Relaxed structures: Co3S4

In Co3S4, every Co atom was replaced by Ni or Cu. Each began in the structure of Co3S4, and the atoms and the lattice relaxed within its symmetry.

Ni3S4 (Fd-3m), relaxed in LDA (SIESTA):
{"group": "Fd-3m", "origin": 2, "cell": {"a": 9.258}, "sites": [["Ni", "8a", 0.125, 0.125, 0.125], ["Ni", "16d", 0, 0, 0.5], ["S", "32e", 0.0082, 0.0082, 0.7418]]}

Cu3S4 (Fd-3m), relaxed in LDA (SIESTA):
{"group": "Fd-3m", "origin": 2, "cell": {"a": 9.596}, "sites": [["Cu", "8a", 0.125, 0.125, 0.125], ["Cu", "16d", 0, 0, 0.5], ["S", "32e", 0.0075, 0.0075, 0.7425]]}

Cu3S4 (Fd-3m), held on the lattice of Co3S4, relaxed in r2SCAN (VASP):
{"group": "Fd-3m", "origin": 2, "cell": {"a": 9.253}, "sites": [["Cu", "8a", 0.125, 0.125, 0.125], ["Cu", "16d", 0, 0, 0.5], ["S", "32e", 0.0064, 0.0064, 0.7436]]}

Cu3S4 (Fd-3m), held on the lattice of Co3S4, relaxed in PBEsol (VASP):
{"group": "Fd-3m", "origin": 2, "cell": {"a": 9.149}, "sites": [["Cu", "8a", 0.125, 0.125, 0.125], ["Cu", "16d", 0, 0, 0.5], ["S", "32e", 0.0066, 0.0066, 0.7434]]}

Cu3S4 (Fd-3m), held on the lattice of Co3S4, relaxed in LDA (SIESTA):
{"group": "Fd-3m", "origin": 2, "cell": {"a": 9.108}, "sites": [["Cu", "8a", 0.125, 0.125, 0.125], ["Cu", "16d", 0, 0, 0.5], ["S", "32e", 0.0064, 0.0064, 0.7436]]}
